Relaxed structures: Ga2Si2O7

Films of Ga2Si2O7 with (110) faces were cut to different thicknesses. Each has the bulk's composition, and bare surfaces. Indices refer to the conventional cell of the ordered crystal (C2/m). The in-plane lattice was held at the bulk's, and all atoms relaxed.

Ga2Si2O7 (C2/m), relaxed in r2SCAN+D4:
{"group": "C2/m", "cell": {"a": 6.254, "b": 8.057, "c": 4.659, "beta": 104.95}, "sites": [["Ga", "4g", 0, 0.3109, 0], ["O", "2c", 0, 0, 0.5], ["O", "4i", 0.092, 0.5, 0.2713], ["O", "8j", 0.2311, 0.1671, 0.2096], ["Si", "4i", 0.2257, 0, 0.4045]]}

The (110) surface of Ga2Si2O7 (C2/m), 4.8 Å film, relaxed in HSE06:
11
Lattice="4.6692 -0.0445 0 -0.7625 5.0562 0 0 0 16.9768" pbc="T T F"
O 1.431 0.978 6.542
O 3.285 3.233 6.512
Ga -0.123 4.474 7.166
Si 2.254 2.204 7.268
O 1.147 3.254 7.954
O 3.034 1.494 8.488
O -0.51 4.835 9.023
Si 3.815 0.785 9.709
Ga 0.76 3.616 9.811
O -0.031 2.056 10.435
O 2.021 4.812 10.465

The (110) surface of Ga2Si2O7 (C2/m), 4.8 Å film, relaxed in PBEsol:
11
Lattice="4.6778 0 0 -0.7157 5.0626 0 0 0 16.9768" pbc="T T F"
O 1.444 0.991 6.526
O 3.323 3.275 6.497
Ga -0.095 4.495 7.162
Si 2.283 2.227 7.251
O 1.172 3.275 7.948
O 3.055 1.527 8.488
O -0.457 4.842 9.029
Si 3.826 0.827 9.726
Ga 0.811 3.623 9.815
O -0.013 2.064 10.451
O 2.071 4.843 10.48

The (110) surface of Ga2Si2O7 (C2/m), 4.8 Å film, relaxed in r2SCAN:
11
Lattice="4.6685 -0.0482 0 -0.7664 5.0557 0 0 0 16.9768" pbc="T T F"
O 1.425 0.977 6.538
O 3.284 3.23 6.507
Ga -0.128 4.473 7.166
Si 2.251 2.202 7.267
O 1.144 3.253 7.954
O 3.033 1.492 8.488
O -0.513 4.834 9.023
Si 3.815 0.782 9.71
Ga 0.759 3.614 9.811
O -0.029 2.055 10.439
O 2.016 4.809 10.47

The (110) surface of Ga2Si2O7 (C2/m), 4.8 Å film, relaxed in r2SCAN+D4:
11
Lattice="4.6582 -0.043 0 -0.7592 5.0422 0 0 0 16.9768" pbc="T T F"
O 1.424 0.975 6.535
O 3.28 3.225 6.503
Ga -0.125 4.463 7.165
Si 2.249 2.198 7.265
O 1.145 3.247 7.954
O 3.028 1.491 8.488
O -0.507 4.821 9.022
Si 3.806 0.784 9.712
Ga 0.763 3.604 9.811
O -0.027 2.05 10.442
O 2.016 4.799 10.473

The (110) surface of Ga2Si2O7 (C2/m), 9.7 Å film, relaxed in HSE06:
22
Lattice="4.6692 -0.0445 0 -0.7625 5.0562 0 0 0 21.8034" pbc="T T F"
O 3.214 3.307 6.426
O 1.438 0.976 6.66
Ga -0.126 4.424 7.179
Si 2.262 2.261 7.268
O 1.167 3.255 8.07
O 3.292 1.656 8.356
O 3.947 4.589 8.959
Si 3.792 0.744 9.556
Ga 0.664 3.551 10.01
O 2.478 0.136 10.301
O 0.025 1.777 10.496
O 2.074 2.772 11.307
O -0.379 4.414 11.503
Ga 1.436 0.998 11.793
Si 2.977 3.761 12.247
O 2.059 4.973 12.845
O 3.476 2.85 13.448
O 0.933 1.295 13.734
Si -0.163 2.288 14.535
Ga 2.225 0.126 14.624
O 0.661 3.573 15.144
O 3.554 1.198 15.378

The (110) surface of Ga2Si2O7 (C2/m), 9.7 Å film, relaxed in PBEsol:
22
Lattice="4.6778 0 0 -0.7157 5.0626 0 0 0 21.8034" pbc="T T F"
O 3.272 3.35 6.413
O 1.483 0.985 6.665
Ga -0.074 4.439 7.179
Si 2.321 2.284 7.263
O 1.221 3.275 8.074
O 3.372 1.698 8.354
O 4.007 4.615 8.968
Si 3.816 0.778 9.581
Ga 0.711 3.559 10.007
O 2.48 0.166 10.301
O 0.037 1.781 10.53
O 2.11 2.801 11.273
O -0.333 4.416 11.503
Ga 1.436 1.023 11.796
Si 3.009 3.805 12.223
O 2.102 5.03 12.836
O 3.453 2.884 13.45
O 0.926 1.307 13.729
Si -0.175 2.298 14.54
Ga 2.221 0.143 14.625
O 0.664 3.597 15.138
O 3.552 1.232 15.39

The (110) surface of Ga2Si2O7 (C2/m), 9.7 Å film, relaxed in r2SCAN:
22
Lattice="4.6685 -0.0482 0 -0.7664 5.0557 0 0 0 21.8034" pbc="T T F"
O 3.209 3.315 6.423
O 1.435 0.979 6.671
Ga -0.13 4.426 7.188
Si 2.264 2.266 7.273
O 1.169 3.258 8.081
O 3.31 1.663 8.35
O 3.933 4.576 8.966
Si 3.788 0.743 9.554
Ga 0.662 3.548 10.015
O 2.466 0.144 10.291
O 0.018 1.773 10.507
O 2.078 2.774 11.296
O -0.37 4.403 11.513
Ga 1.434 0.999 11.788
Si 2.976 3.756 12.249
O 2.065 4.979 12.837
O 3.454 2.836 13.453
O 0.926 1.289 13.723
Si -0.168 2.281 14.53
Ga 2.225 0.121 14.615
O 0.66 3.568 15.133
O 3.555 1.184 15.38

The (110) surface of Ga2Si2O7 (C2/m), 9.7 Å film, relaxed in r2SCAN+D4:
22
Lattice="4.6582 -0.043 0 -0.7592 5.0422 0 0 0 21.8034" pbc="T T F"
O 3.208 3.315 6.427
O 1.437 0.978 6.678
Ga -0.123 4.417 7.196
Si 2.266 2.264 7.279
O 1.174 3.252 8.089
O 3.316 1.666 8.353
O 3.929 4.564 8.973
Si 3.78 0.745 9.56
Ga 0.666 3.538 10.017
O 2.456 0.15 10.289
O 0.017 1.768 10.517
O 2.079 2.77 11.287
O -0.361 4.388 11.514
Ga 1.43 1 11.786
Si 2.974 3.75 12.243
O 2.066 4.973 12.83
O 3.438 2.829 13.451
O 0.922 1.286 13.714
Si -0.171 2.274 14.525
Ga 2.219 0.121 14.607
O 0.658 3.56 15.125
O 3.546 1.18 15.377

The (110) surface of Ga2Si2O7 (C2/m), 14.5 Å film, relaxed in HSE06:
33
Lattice="4.6692 -0.0445 0 -0.7625 5.0562 0 0 0 26.63" pbc="T T F"
O 3.156 3.336 6.398
O 1.362 1.037 6.604
Ga -0.197 4.484 7.125
Si 2.184 2.31 7.239
O 1.092 3.321 8.025
O 3.155 1.695 8.372
O 3.886 4.669 8.895
Si 3.739 0.8 9.55
Ga 0.582 3.619 9.963
O 2.456 0.156 10.347
O -0.019 1.864 10.44
O 2.015 2.794 11.372
O -0.5 4.536 11.374
Ga 1.384 1.019 11.806
Si 2.938 3.835 12.223
O 2.004 4.936 12.977
O 3.734 3.011 13.315
O 0.796 1.13 13.653
Si -0.139 2.232 14.407
Ga 2.177 -0.009 14.824
O 3.299 1.531 15.256
O 0.784 3.272 15.258
O 2.818 4.202 16.19
O 1.105 0.854 16.283
Ga 2.217 2.448 16.667
Si 4.492 0.166 17.08
O 3.582 1.353 17.735
O -0.355 4.372 18.258
O 1.707 2.745 18.605
Si 0.615 3.756 19.391
Ga 2.996 1.583 19.505
O 1.437 5.03 20.026
O -0.357 2.731 20.232

The (110) surface of Ga2Si2O7 (C2/m), 14.5 Å film, relaxed in PBEsol:
33
Lattice="4.6778 0 0 -0.7157 5.0626 0 0 0 26.63" pbc="T T F"
O 3.271 3.335 6.394
O 1.463 1.004 6.62
Ga -0.089 4.457 7.132
Si 2.299 2.291 7.246
O 1.202 3.301 8.041
O 3.286 1.7 8.387
O 4.001 4.657 8.909
Si 3.821 0.791 9.59
Ga 0.686 3.589 9.972
O 2.505 0.157 10.361
O 0.041 1.839 10.488
O 2.077 2.812 11.346
O -0.429 4.532 11.364
Ga 1.416 1.026 11.811
Si 2.995 3.879 12.197
O 2.059 4.987 12.966
O 3.77 3.055 13.315
O 0.803 1.122 13.664
Si -0.132 2.231 14.433
Ga 2.163 0.021 14.819
O 3.291 1.577 15.266
O 0.786 3.298 15.284
O 2.821 4.27 16.142
O 1.074 0.89 16.269
Ga 2.176 2.52 16.658
Si 4.435 0.256 17.04
O 3.539 1.452 17.721
O -0.424 4.41 18.243
O 1.66 2.809 18.589
Si 0.563 3.818 19.384
Ga 2.951 1.652 19.498
O 2.115 0.043 20.01
O 4.27 2.775 20.236

The (110) surface of Ga2Si2O7 (C2/m), 14.5 Å film, relaxed in r2SCAN:
33
Lattice="4.6685 -0.0482 0 -0.7664 5.0557 0 0 0 26.63" pbc="T T F"
O 3.147 3.35 6.391
O 1.354 1.048 6.61
Ga -0.206 4.494 7.13
Si 2.179 2.323 7.241
O 1.088 3.333 8.032
O 3.161 1.713 8.368
O 3.869 4.667 8.897
Si 3.731 0.808 9.547
Ga 0.577 3.623 9.966
O 2.446 0.168 10.341
O -0.028 1.869 10.45
O 2.014 2.799 11.366
O -0.5 4.538 11.376
Ga 1.381 1.024 11.805
Si 2.937 3.835 12.224
O 2.003 4.94 12.977
O 3.731 3.007 13.315
O 0.791 1.123 13.653
Si -0.144 2.228 14.406
Ga 2.179 -0.017 14.825
O 3.294 1.525 15.254
O 0.78 3.264 15.264
O 2.822 4.193 16.18
O 1.115 0.839 16.289
Ga 2.217 2.44 16.664
Si 4.498 0.151 17.083
O 3.593 1.347 17.733
O -0.367 4.35 18.262
O 1.706 2.73 18.598
Si 0.615 3.74 19.389
Ga 3 1.568 19.5
O 1.44 5.015 20.02
O -0.353 2.713 20.239

The (110) surface of Ga2Si2O7 (C2/m), 14.5 Å film, relaxed in r2SCAN+D4:
33
Lattice="4.6582 -0.043 0 -0.7592 5.0422 0 0 0 26.63" pbc="T T F"
O 3.153 3.345 6.401
O 1.363 1.044 6.622
Ga -0.192 4.482 7.143
Si 2.189 2.318 7.252
O 1.101 3.324 8.046
O 3.173 1.711 8.377
O 3.874 4.653 8.909
Si 3.732 0.807 9.56
Ga 0.589 3.61 9.975
O 2.445 0.17 10.348
O -0.022 1.863 10.465
O 2.017 2.794 11.365
O -0.488 4.525 11.38
Ga 1.383 1.023 11.81
Si 2.938 3.831 12.223
O 2.005 4.935 12.975
O 3.726 3.004 13.315
O 0.789 1.116 13.655
Si -0.144 2.22 14.407
Ga 2.171 -0.015 14.82
O 3.282 1.525 15.25
O 0.778 3.256 15.265
O 2.816 4.187 16.165
O 1.109 0.838 16.282
Ga 2.205 2.44 16.655
Si 4.48 0.159 17.07
O 3.579 1.355 17.721
O -0.379 4.34 18.253
O 1.694 2.727 18.584
Si 0.605 3.733 19.378
Ga 2.986 1.568 19.487
O 1.432 5.006 20.008
O -0.359 2.705 20.229
